Relaxed structures: Sc2InAl2N5

In Sc2InAl2N5, a fraction x of the Al atoms was replaced by Ga. Every composition used one cell of 10 atoms with 2 of these sites, and the atoms and the lattice relaxed.

Sc2InAl2N5 (C2/m), relaxed in SCAN+rVV10 (VASP):
{"group": "C2/m", "cell": {"a": 10.13, "b": 3.101, "c": 7.615, "beta": 119.6}, "sites": [["Al", "4i", 0.1028, 0.5, 0.9044], ["In", "2c", 0, 0, 0.5], ["N", "2a", 0, 0, 0], ["N", "4i", 0.094, 0.5, 0.3794], ["N", "4i", 0.2018, 0, 0.8242], ["Sc", "4i", 0.1971, 0, 0.2883]]}

Sc2InAl2N5 (C2/m), relaxed in LDA (CP2K):
{"group": "C2/m", "cell": {"a": 10.025, "b": 3.078, "c": 7.548, "beta": 119.56}, "sites": [["Al", "4i", 0.1015, 0.5, 0.9047], ["In", "2c", 0, 0, 0.5], ["N", "2a", 0, 0, 0], ["N", "4i", 0.096, 0.5, 0.3789], ["N", "4i", 0.2016, 0, 0.8238], ["Sc", "4i", 0.1986, 0, 0.2888]]}

Sc2InAlGaN5 (Cm), relaxed in r2SCAN (our DFT code):
{"group": "Cm", "cell": {"a": 10.233, "b": 3.132, "c": 7.661, "beta": 119.58}, "sites": [["Al", "2a", 0.3987, 0, 0.0973], ["Ga", "2a", 0.1044, 0.5, 0.903], ["In", "2a", 0.0008, 0, 0.4994], ["N", "2a", 0.0949, 0.5, 0.3809], ["N", "2a", 0.2043, 0, 0.821], ["N", "2a", 0.3002, 0.5, 0.1807], ["N", "2a", 0.4024, 0, 0.6142], ["N", "2a", 0.494, 0.5, 0.0053], ["Sc", "2a", 0.1952, 0, 0.2862], ["Sc", "2a", 0.3051, 0.5, 0.7119]]}

Sc2InAlGaN5 (Cm), relaxed in PBEsol (our DFT code):
{"group": "Cm", "cell": {"a": 10.183, "b": 3.123, "c": 7.634, "beta": 119.4}, "sites": [["Al", "2a", 0.3994, 0, 0.0976], ["Ga", "2a", 0.1029, 0.5, 0.9035], ["In", "2a", 0.001, 0, 0.4998], ["N", "2a", 0.0963, 0.5, 0.381], ["N", "2a", 0.2041, 0, 0.8206], ["N", "2a", 0.3008, 0.5, 0.1813], ["N", "2a", 0.4007, 0, 0.6134], ["N", "2a", 0.4944, 0.5, 0.0049], ["Sc", "2a", 0.1967, 0, 0.2871], ["Sc", "2a", 0.3037, 0.5, 0.7108]]}

Sc2InAlGaN5 (Cm), relaxed in SCAN+rVV10 (VASP):
{"group": "Cm", "cell": {"a": 10.206, "b": 3.125, "c": 7.649, "beta": 119.48}, "sites": [["Al", "2a", 0.3988, 0, 0.0973], ["Ga", "2a", 0.1042, 0.5, 0.9049], ["In", "2a", 0.001, 0, 0.5001], ["N", "2a", 0.0945, 0.5, 0.3802], ["N", "2a", 0.2041, 0, 0.8211], ["N", "2a", 0.301, 0.5, 0.1805], ["N", "2a", 0.4015, 0, 0.6127], ["N", "2a", 0.4944, 0.5, 0.0047], ["Sc", "2a", 0.1965, 0, 0.2875], ["Sc", "2a", 0.3041, 0.5, 0.711]]}

Sc2InAlGaN5 (Cm), relaxed in LDA (CP2K):
{"group": "Cm", "cell": {"a": 10.107, "b": 3.104, "c": 7.586, "beta": 119.43}, "sites": [["Al", "2a", 0.1003, 0.5, 0.9025], ["Ga", "2a", 0.3975, 0, 0.0959], ["In", "2a", 0.4988, 0.5, 0.5002], ["N", "2a", 0.0058, 0, 0.995], ["N", "2a", 0.1002, 0.5, 0.3868], ["N", "2a", 0.1989, 0, 0.8187], ["N", "2a", 0.2956, 0.5, 0.179], ["N", "2a", 0.4034, 0, 0.6198], ["Sc", "2a", 0.1968, 0, 0.2894], ["Sc", "2a", 0.3027, 0.5, 0.7126]]}
